Relaxed structures: Pt2Sn3

One point defect at a time was put into Pt2Sn3: Pt vacancy; B interstitial. The perfect cell has 30 atoms. Its lattice was held, and the atoms relaxed.

A neutral Pt vacancy in Pt2Sn3 (P63/mmc), 30-atom cell, relaxed in PBEsol (VASP):
{"group": "P31m", "cell": {"a": 7.544, "c": 12.999}, "sites": [["Pt", "1a", 0, 0, 0.3416], ["Pt", "2b", "1/3", "2/3", 0.1431], ["Pt", "2b", "1/3", "2/3", 0.3585], ["Pt", "3c", 0, 0.3307, 0.6423], ["Pt", "3c", 0, 0.3374, 0.8555], ["Sn", "1a", 0, 0, 0.5685], ["Sn", "1a", 0, 0, 0.9302], ["Sn", "2b", "1/3", "2/3", 0.5711], ["Sn", "2b", "1/3", "2/3", 0.9327], ["Sn", "3c", 0, 0.3132, 0.0751], ["Sn", "3c", 0, 0.3287, 0.4259], ["Sn", "3c", 0, 0.6643, 0.2517], ["Sn", "3c", 0, 0.6667, 0.7511]]}

A neutral B interstitial in Pt2Sn3 (P63/mmc), 30-atom cell, relaxed in PBEsol (VASP):
{"group": "P31m", "cell": {"a": 7.544, "c": 12.999}, "sites": [["B", "1a", 0, 0, 0.3846], ["Pt", "3c", 0, 0.282, 0.3657], ["Pt", "3c", 0, 0.339, 0.1473], ["Pt", "3c", 0, 0.6507, 0.6469], ["Pt", "3c", 0, 0.6692, 0.8595], ["Sn", "1a", 0, 0, 0.208], ["Sn", "1a", 0, 0, 0.7573], ["Sn", "2b", "1/3", "2/3", 0.2499], ["Sn", "2b", "1/3", "2/3", 0.7533], ["Sn", "3c", 0, 0.313, 0.5792], ["Sn", "3c", 0, 0.3349, 0.9305], ["Sn", "3c", 0, 0.6283, 0.4332], ["Sn", "3c", 0, 0.6629, 0.0713]]}
